Computed properties of Pd3Ag3Sn2 (Pm)

This crystal was derived from Au3Ag3Sn2 (Pm; itself made from Ag3Sn by substitution) by replacing Au by Ni, then replacing Ni by Pd.

Method
We optimised the atoms and lattice with plane-wave PBEsol in VASP, keeping the symmetry. For comparison we relaxed it with the machine-learned potential PET-OMat-S.

Computing times, on virtual CPUs of a shared server
Method | k-points | One run
PBEsol (VASP) | 5×12×6 | 4.2 min on 2 CPUs
r2SCAN (VASP) | 5×12×6 | 4.6 min on 8 CPUs
PET-OMat-S | n/a | under 1 s on 1 CPU
One run is the wall time to compute the 8-atom cell from scratch, at fixed geometry with those k-points, plus any analysis of its bands, orbitals and charges, which differs between methods.

A machine-learned potential finds that this structure, once disturbed, distorts and gains at least 55 meV per atom. The density of states is a broadened average over interpolated bands, and can be 20% or more from the value at the Fermi level itself.

Structure
data_Pd3Ag3Sn2
_symmetry_space_group_name_H-M 'Pm'
_symmetry_Int_Tables_number 6
_cell_length_a 6.772
_cell_length_b 2.977
_cell_length_c 7.181
_cell_angle_alpha 90
_cell_angle_beta 95.49
_cell_angle_gamma 90
loop_
_atom_site_label
_atom_site_fract_x
_atom_site_fract_y
_atom_site_fract_z
Ag1 0.0969 0.5 0.7859
Ag2 0.7511 0 0.6802
Ag3 0.622 0 0.305
Sn1 0.9477 0 0.0898
Sn2 0.5083 0.5 0.9278
Pd1 0.0627 0 0.4534
Pd2 0.2706 0.5 0.1953
Pd3 0.4074 0.5 0.5627

Properties
Property | PBEsol | PET-OMat-S
Formation energy (eV/atom) | −0.071 | −0.082
Volume per atom (Å³) | 18.01 | 19.18
Density of states at E_F (states/eV per atom) | 0.45 | n/a

It has no band gap in PBEsol.

Stability
At 0 K, PET-OMat-S finds a vibration that is very soft or unstable.